Orthorhombic Ba3CaS4 from first principles

Ba3CaS4 was modelled from Ba3CaSe4 (Pmm2) by replacing Se by S, then rearranging the Ca and Ba atoms into a pattern of space group Pmma.

We optimised the atoms and lattice with plane-wave HSE06 in VASP, keeping the symmetry. We then ran G0W0@r2SCAN (VASP) on the result.

Computing times, on virtual CPUs of a shared Intel Xeon server
Method | k-points | One run
HSE06 (VASP) | 3×3×2 | 17 min on 16 CPUs
r2SCAN (VASP) | 4×4×2 | 4.3 min on 8 CPUs
TASK (VASP) | 4×4×2 | 17 min on 4 CPUs
r2SCAN+D4 (VASP) | 4×4×2 | 11 min on 4 CPUs
DD-RSH-CAM (VASP) | 2×2×1 | 5.9 min on 4 CPUs
G0W0@r2SCAN (VASP) | 2×2×1 | 35 min on 16 CPUs
evGW@r2SCAN (VASP) | 2×2×1 | 12 min on 16 CPUs
One run is the wall time to compute the 16-atom cell from scratch, at fixed geometry with those k-points, plus any analysis of its bands, orbitals and charges, which differs between methods. One run of DD-RSH-CAM (VASP) leaves out the run for its permittivity. Semilocal runs correct the energies, forces and stresses of HSE06 (VASP) for a coarse k-mesh, and a single run's time leaves them out.

The G0W0@r2SCAN gap is rough, as its basis and k-mesh aren't fully converged. The formation energy's elemental references include the S8 molecule. The HSE06 k-mesh is coarse, which can put its gap about 0.05 eV off.

The crystal is orthorhombic (Pmma). Its primitive cell in extended XYZ format, in Å:
16
Lattice="-4.4392 0 -4.4392 4.4358 0 -4.4358 0 -12.4749 0" pbc="T T T"
Ca 0 -6.311 -0.013
Ca -2.22 -9.283 -2.233
Ba -0.002 -6.281 -4.451
Ba 0 -12.391 -0.013
Ba -0.002 -12.422 -4.451
Ba 2.218 -9.313 -2.231
Ba -2.22 -3.203 -2.233
Ba 2.218 -3.171 -2.231
S -2.22 -12.24 -2.233
S 2.218 -0.018 -2.231
S -2.22 -6.414 -2.233
S 2.218 -6.243 -2.231
S -0.002 -9.351 -4.451
S 0 -9.18 -0.013
S -0.002 -3.101 -4.451
S 0 -3.354 -0.013

Property | Method and value
Band gap (eV) | HSE06 gives 3.14, G0W0@r2SCAN gives 3.67
Formation energy (eV/atom) | HSE06 gives −2.238
Volume per atom (Å³) | HSE06 gives 30.71

In HSE06 the gap is direct in this ordered cell; the valence edge is mainly S p; the conduction edge is mainly Ba d. evGW@r2SCAN tends to overestimate gaps. The self-consistent evGW@r2SCAN in the program VASP gives a band gap of 3.88 eV. LDA in the program GPAW disagrees on the band gap, giving 1.93 eV. PBEsol in the program VASP disagrees on the band gap, giving 1.99 eV.

At 0 K, the machine-learned potential SevenNet-l3i5 finds it unstable, with imaginary vibration at the zone centre (down to 50i cm⁻¹). In HSE06 another ordering, of space group I4/mmm, lies 3 meV/atom lower.